Relaxed structures: Cd3HgS2Se2

Films of Cd3HgS2Se2 with (11-20) faces were cut to different thicknesses. Each has the bulk's composition, and bare surfaces. Indices refer to the conventional cell of the ordered crystal (R3m). The in-plane lattice was held at the bulk's, and all atoms relaxed.

The (11-20) surface of Cd3HgS2Se2 (R3m), 4.2 Å film, relaxed in HSE06:
16
Lattice="14.1313 0.0012 0 -1.284 7.2635 0 0 0 15.1091" pbc="T T F"
Se 11.031 3.315 6.22
Se 7.127 5.24 6.211
S 0.772 1.473 6.43
S 3.29 7.107 6.398
Hg 3.105 1.689 7.248
Cd 13.447 3.339 7.17
Cd 9.544 5.225 7.171
Cd 5.642 7.119 7.212
Cd 10.186 1.593 7.938
Cd 6.284 3.487 7.897
Hg 2.463 5.321 7.861
Cd 12.805 6.971 7.939
S 3.932 3.475 8.711
S 0.13 5.105 8.679
Se 7.769 1.608 8.898
Se 10.389 6.947 8.889

The (11-20) surface of Cd3HgS2Se2 (R3m), 4.2 Å film, relaxed in PBEsol:
16
Lattice="13.9896 0 0 -1.2717 7.1942 0 0 0 15.1091" pbc="T T F"
Se 10.919 3.287 6.209
Se 7.056 5.188 6.201
S 0.761 1.465 6.414
S 3.261 7.035 6.376
Cd 13.308 3.307 7.192
Cd 9.446 5.172 7.194
Cd 5.585 7.046 7.228
Hg 3.079 1.671 7.258
Cd 10.081 1.575 7.915
Cd 6.221 3.449 7.882
Hg 2.443 5.268 7.851
Cd 12.673 6.904 7.917
S 3.897 3.438 8.733
S 0.125 5.062 8.695
Se 7.692 1.591 8.908
Se 10.284 6.885 8.901

The (11-20) surface of Cd3HgS2Se2 (R3m), 4.2 Å film, relaxed in r2SCAN:
16
Lattice="14.1093 -0.0012 0 -1.2832 7.2592 0 0 0 15.1091" pbc="T T F"
Se 11.015 3.308 6.213
Se 7.116 5.233 6.204
S 0.772 1.461 6.417
S 3.288 7.129 6.371
Cd 13.426 3.317 7.184
Cd 9.525 5.206 7.187
Cd 5.63 7.105 7.221
Hg 3.096 1.716 7.274
Hg 2.455 5.346 7.835
Cd 10.167 1.576 7.922
Cd 6.272 3.476 7.888
Cd 12.784 6.947 7.925
S 3.929 3.499 8.738
S 0.13 5.09 8.693
Se 7.758 1.604 8.906
Se 10.374 6.937 8.896

The (11-20) surface of Cd3HgS2Se2 (R3m), 6.3 Å film, relaxed in HSE06:
24
Lattice="14.1313 0.0012 0 -1.284 7.2635 0 0 0 17.2183" pbc="T T F"
Se 10.997 3.189 6.273
Se 7.005 4.974 6.264
S 3.213 6.856 6.409
S 0.673 1.451 6.453
Cd 9.51 5.226 6.817
Cd 5.642 7.076 6.84
Hg 3.085 1.541 6.908
Cd 13.482 3.496 6.907
Cd 0.144 0.169 8.609
Se 7.77 1.541 8.609
Cd 10.415 2.05 8.609
S 3.883 3.304 8.609
Cd 6.392 3.841 8.609
S 0.122 5.178 8.609
Hg 2.728 5.615 8.609
Se 10.362 6.938 8.609
Hg 3.085 1.541 10.311
Cd 13.482 3.496 10.311
Cd 9.51 5.226 10.402
Cd 5.642 7.076 10.379
S 0.673 1.451 10.765
S 3.213 6.856 10.809
Se 10.997 3.189 10.945
Se 7.005 4.974 10.954

The (11-20) surface of Cd3HgS2Se2 (R3m), 6.3 Å film, relaxed in PBEsol:
24
Lattice="13.9896 0 0 -1.2717 7.1942 0 0 0 17.2183" pbc="T T F"
Se 10.881 3.146 6.274
Se 6.93 4.909 6.265
S 3.175 6.782 6.397
S 0.657 1.43 6.451
Cd 9.407 5.16 6.873
Cd 5.578 6.987 6.894
Hg 3.054 1.528 6.954
Cd 13.336 3.449 6.964
Cd 0.156 0.189 8.609
Se 7.7 1.539 8.609
Cd 10.319 2.055 8.609
S 3.855 3.294 8.609
Cd 6.343 3.828 8.609
S 0.133 5.15 8.609
Hg 2.717 5.598 8.609
Se 10.267 6.891 8.609
Hg 3.054 1.528 10.264
Cd 13.336 3.449 10.254
Cd 9.407 5.16 10.345
Cd 5.578 6.987 10.325
S 0.657 1.43 10.768
S 3.175 6.782 10.821
Se 10.881 3.146 10.944
Se 6.93 4.909 10.953

The (11-20) surface of Cd3HgS2Se2 (R3m), 6.3 Å film, relaxed in r2SCAN:
24
Lattice="14.1093 -0.0012 0 -1.2832 7.2592 0 0 0 17.2183" pbc="T T F"
Se 10.979 3.182 6.267
Se 6.988 4.961 6.258
S 0.656 1.449 6.444
S 3.21 6.845 6.384
Cd 9.487 5.208 6.84
Hg 3.071 1.526 6.923
Cd 13.456 3.494 6.934
Cd 5.634 7.062 6.86
Cd 0.146 0.18 8.609
Se 7.763 1.547 8.609
Cd 10.407 2.06 8.609
S 3.88 3.307 8.609
Cd 6.385 3.848 8.609
S 0.133 5.194 8.609
Hg 2.757 5.642 8.609
Se 10.345 6.938 8.609
Hg 3.071 1.526 10.295
Cd 13.456 3.494 10.284
Cd 9.487 5.208 10.379
Cd 5.634 7.062 10.358
S 0.656 1.449 10.775
S 3.21 6.845 10.835
Se 10.979 3.182 10.951
Se 6.988 4.961 10.96

The (11-20) surface of Cd3HgS2Se2 (R3m), 8.4 Å film, relaxed in HSE06:
32
Lattice="14.1313 0.0012 0 -1.284 7.2635 0 0 0 19.3274" pbc="T T F"
Se 10.984 3.187 6.187
Se 7.024 5.035 6.169
S 3.189 6.963 6.355
S 0.73 1.422 6.458
Cd 9.501 5.181 6.919
Cd 13.421 3.363 7.028
Cd 5.602 7.038 6.956
Hg 3.102 1.625 7.152
Hg 2.603 5.425 8.203
Cd 10.331 1.914 8.385
Cd 6.362 3.772 8.372
Cd 0.158 0.044 8.475
Se 7.718 1.503 8.696
S 0.092 5.059 8.681
Se 10.372 6.887 8.68
S 3.882 3.329 8.773
S 0.734 1.427 10.646
Se 11.014 3.255 10.647
Se 7.076 5.135 10.631
S 3.24 6.961 10.554
Cd -0.484 3.676 10.853
Cd 9.689 5.546 10.943
Cd 7.004 0.141 10.956
Hg 3.245 1.793 11.125
Hg 2.46 5.257 12.175
Cd 12.779 6.995 12.3
Cd 10.143 1.549 12.409
Cd 6.244 3.406 12.371
S 0.088 5.054 12.869
S 3.831 3.332 12.972
Se 10.342 6.819 13.14
Se 7.665 1.403 13.159

The (11-20) surface of Cd3HgS2Se2 (R3m), 8.4 Å film, relaxed in PBEsol:
32
Lattice="13.9896 0 0 -1.2717 7.1942 0 0 0 19.3274" pbc="T T F"
Se 10.877 3.159 6.197
Se 6.95 4.973 6.181
S 3.154 6.885 6.366
S 0.712 1.412 6.465
Cd 9.394 5.109 6.992
Cd 5.536 6.942 7.027
Cd 13.279 3.324 7.104
Hg 3.065 1.594 7.198
Hg 2.592 5.405 8.264
Cd 10.233 1.907 8.383
Cd 6.305 3.736 8.376
Cd 0.157 0.059 8.48
Se 7.647 1.49 8.722
S 0.093 5.03 8.712
Se 10.268 6.83 8.706
S 3.851 3.294 8.806
S 3.215 6.891 10.521
S 0.729 1.433 10.615
Se 10.904 3.233 10.622
Se 7.012 5.087 10.606
Cd -0.479 3.656 10.847
Cd 9.597 5.504 10.944
Cd 6.941 0.139 10.951
Hg 3.228 1.808 11.064
Hg 2.429 5.191 12.13
Cd 12.643 6.921 12.223
Cd 10.029 1.512 12.335
Cd 6.172 3.345 12.301
S 0.076 5.009 12.862
S 3.79 3.288 12.961
Se 7.585 1.376 13.146
Se 10.242 6.756 13.13

The (11-20) surface of Cd3HgS2Se2 (R3m), 8.4 Å film, relaxed in r2SCAN:
32
Lattice="14.1093 -0.0012 0 -1.2832 7.2592 0 0 0 19.3274" pbc="T T F"
Se 10.96 3.181 6.18
Se 7.006 5.034 6.166
S 3.178 6.99 6.324
S 0.727 1.412 6.457
Cd 9.475 5.159 6.956
Cd 5.582 7.026 6.987
Cd 13.385 3.335 7.063
Hg 3.087 1.637 7.215
Hg 2.617 5.41 8.133
Cd 10.318 1.911 8.38
Cd 6.351 3.777 8.368
Cd 0.172 0.034 8.478
Se 7.707 1.511 8.707
S 0.104 5.048 8.687
Se 10.362 6.883 8.692
S 3.879 3.346 8.824
S 3.237 6.975 10.503
S 0.746 1.419 10.641
Se 11.004 3.253 10.636
Se 7.065 5.141 10.621
Cd -0.469 3.664 10.849
Cd 9.677 5.54 10.947
Cd 6.993 0.148 10.96
Hg 3.259 1.78 11.195
Hg 2.446 5.266 12.112
Cd 6.224 3.396 12.341
Cd 12.744 6.964 12.265
Cd 10.117 1.53 12.371
S 0.086 5.041 12.871
S 3.82 3.361 13.004
Se 10.318 6.81 13.147
Se 7.648 1.405 13.161

The (11-20) surface of Cd3HgS2Se2 (R3m), 10.5 Å film, relaxed in HSE06:
40
Lattice="14.1313 0.0012 0 -1.284 7.2635 0 0 0 21.4365" pbc="T T F"
Se 10.994 3.151 6.2
Se 6.991 4.939 6.172
S 3.167 6.845 6.402
S 0.669 1.41 6.481
Cd 9.482 5.146 6.825
Cd 5.598 6.985 6.861
Hg 3.064 1.528 7.018
Cd 13.433 3.41 7.004
Cd 10.354 1.933 8.451
Cd 6.37 3.754 8.452
Hg 2.642 5.556 8.51
Cd 0.133 0.091 8.573
Se 7.729 1.474 8.569
S 3.865 3.288 8.643
Se 10.355 6.877 8.561
S 0.089 5.105 8.655
Cd 7.002 0.094 10.718
S 0.706 1.43 10.718
Hg 3.26 1.867 10.718
Se 11.011 3.22 10.718
Cd -0.485 3.712 10.718
Se 7.032 5.046 10.718
Cd 9.651 5.511 10.718
S 3.206 6.874 10.718
S 3.865 3.288 12.794
S 0.089 5.105 12.782
Cd 0.133 0.091 12.864
Se 7.729 1.474 12.868
Hg 2.642 5.556 12.927
Se 10.355 6.877 12.875
Cd 10.354 1.933 12.986
Cd 6.37 3.754 12.985
Hg 3.064 1.528 14.418
Cd 13.433 3.41 14.433
Cd 9.482 5.146 14.611
Cd 5.598 6.985 14.575
S 0.669 1.41 14.956
S 3.167 6.845 15.035
Se 10.994 3.151 15.236
Se 6.991 4.939 15.264

The (11-20) surface of Cd3HgS2Se2 (R3m), 10.5 Å film, relaxed in PBEsol:
40
Lattice="13.9896 0 0 -1.2717 7.1942 0 0 0 21.4365" pbc="T T F"
Se 10.88 3.11 6.223
Se 6.917 4.879 6.192
S 3.13 6.775 6.407
S 0.651 1.39 6.504
Cd 9.376 5.072 6.905
Cd 5.532 6.893 6.937
Hg 3.03 1.508 7.084
Cd 13.284 3.36 7.089
Cd 10.255 1.923 8.468
Cd 6.313 3.729 8.466
Hg 2.627 5.522 8.524
Cd 0.137 0.101 8.594
Se 7.656 1.467 8.595
Se 10.255 6.818 8.587
S 3.834 3.27 8.668
S 0.094 5.071 8.683
Cd 6.937 0.095 10.718
S 0.696 1.423 10.718
Hg 3.23 1.853 10.718
Se 10.902 3.188 10.718
Cd -0.479 3.684 10.718
Se 6.961 4.994 10.718
Cd 9.555 5.459 10.718
S 3.178 6.808 10.718
Cd 0.137 0.101 12.842
Se 7.656 1.467 12.842
S 3.834 3.27 12.768
S 0.094 5.071 12.754
Se 10.255 6.818 12.849
Hg 2.627 5.522 12.913
Cd 10.255 1.923 12.968
Cd 6.313 3.729 12.97
Cd 13.284 3.36 14.348
Hg 3.03 1.508 14.352
Cd 9.376 5.072 14.532
Cd 5.532 6.893 14.499
S 0.651 1.39 14.933
S 3.13 6.775 15.029
Se 10.88 3.11 15.213
Se 6.917 4.879 15.245

The (11-20) surface of Cd3HgS2Se2 (R3m), 10.5 Å film, relaxed in r2SCAN:
40
Lattice="14.1093 -0.0012 0 -1.2832 7.2592 0 0 0 21.4365" pbc="T T F"
Se 10.971 3.142 6.197
Se 6.974 4.928 6.167
S 3.161 6.839 6.373
S 0.655 1.405 6.475
Cd 9.456 5.123 6.855
Cd 5.584 6.965 6.889
Hg 3.053 1.517 7.041
Cd 13.399 3.395 7.037
Cd 10.343 1.935 8.454
Cd 6.365 3.758 8.453
Hg 2.652 5.568 8.496
Cd 0.135 0.096 8.575
Se 7.719 1.477 8.573
S 3.864 3.293 8.648
Se 10.339 6.873 8.564
S 0.092 5.112 8.659
Cd 6.998 0.098 10.718
S 0.698 1.433 10.718
Hg 3.257 1.863 10.718
Se 11 3.219 10.718
Cd -0.476 3.719 10.718
Se 7.023 5.043 10.718
Cd 9.64 5.507 10.718
S 3.207 6.867 10.718
S 3.864 3.293 12.789
S 0.092 5.112 12.778
Cd 0.135 0.096 12.861
Se 7.719 1.477 12.864
Hg 2.652 5.568 12.941
Se 10.339 6.873 12.872
Cd 10.343 1.935 12.983
Cd 6.365 3.758 12.984
Hg 3.053 1.517 14.395
Cd 13.399 3.395 14.4
Cd 5.584 6.965 14.548
Cd 9.456 5.123 14.581
S 0.655 1.405 14.962
S 3.161 6.839 15.063
Se 10.971 3.142 15.239
Se 6.974 4.928 15.269
